Relaxed structures: Fe2N

The crystal structure of Fe2N was changed from P-31m to Pbcn or P-3m1. The composition was held, and the atoms and the lattice relaxed within each structure's symmetry.

Fe2N (Pbcn), spin-polarized, relaxed in PBEsol (VASP):
{"group": "Pbcn", "cell": {"a": 4.294, "b": 5.383, "c": 4.673}, "sites": [["Fe", "8d", 0.249, 0.3764, 0.5841], ["N", "4c", 0, 0.364, 0.25]]}

Fe2N (P-3m1), spin-polarized, relaxed in PBEsol (VASP):
{"group": "P-3m1", "cell": {"a": 2.779, "c": 4.132}, "sites": [["Fe", "2d", "1/3", "2/3", 0.2505], ["N", "1b", 0, 0, 0.5]]}
